SrCaLa2Pd4As4 (C2/m)

SrCaLa2Pd4As4 was derived from SrLaPd2As2 (P-3m1) by replacing 50% of the Sr by Ca in an ordered pattern.

How was it computed?
The geometry is from r2SCAN (500 eV cutoff) under symmetry constraints. Values from the hybrid HSE06 and PBEsol follow a separate relaxation.

Computing times, on virtual CPUs of a shared AMD EPYC server
Method | k-points | One run
r2SCAN | 8×8×8 | 3.6 min on 2 CPUs
PBEsol | 8×8×8 | 1.9 min on 2 CPUs
r2SCAN+SOC | 8×8×8 | 3 min on 12 CPUs
HSE06 | 8×8×8 | 94 s on 16 CPUs
One run is the wall time to compute the 12-atom cell from scratch, at fixed geometry with those k-points, plus any analysis of its bands, orbitals and charges, which differs between methods.

HSE06 tends to make a metal's bands too wide and its moments too large, so a GGA is often nearer to measurement. The density of states is a broadened average over interpolated bands, and can be 20% or more from the value at the Fermi level itself.

Where are the atoms?
data_SrCaLa2Pd4As4
_symmetry_space_group_name_H-M 'C2/m'
_symmetry_Int_Tables_number 12
_cell_length_a 18.247
_cell_length_b 4.322
_cell_length_c 7.512
_cell_angle_alpha 90
_cell_angle_beta 114.25
_cell_angle_gamma 90
loop_
_atom_site_label
_atom_site_fract_x
_atom_site_fract_y
_atom_site_fract_z
As1 0.3732 0 0.0378
As2 0.1297 0 0.4619
Ca1 0 0 0
Sr1 0 0.5 0.5
Pd1 0.1255 0 0.7931
Pd2 0.6235 0 0.2889
La1 0.2494 0 0.2496

What does the calculation predict?
Formation energy (eV/atom): r2SCAN gives −1.257, HSE06 gives −1.318, PBEsol gives −1.125
Volume per atom (Å³): r2SCAN gives 22.51, HSE06 gives 22.46, PBEsol gives 21.82
Bulk modulus (GPa): PBEsol gives 85
Density of states within 0.4 eV of E_F (states/eV per atom): r2SCAN gives 0.31, HSE06 gives 0.23, PBEsol gives 0.37
Shear modulus (GPa): PBEsol gives 35

It has no band gap in r2SCAN, and the states at the Fermi level are mainly As p and Pd d. It has none in HSE06 either.

What is known of its stability?
At 0 K, r2SCAN finds no imaginary vibration at the zone centre. Its r2SCAN energy of mixing from SrLaPd2As2 and CaLaPd2As2 in the P-3m1 structure is +5 meV/atom.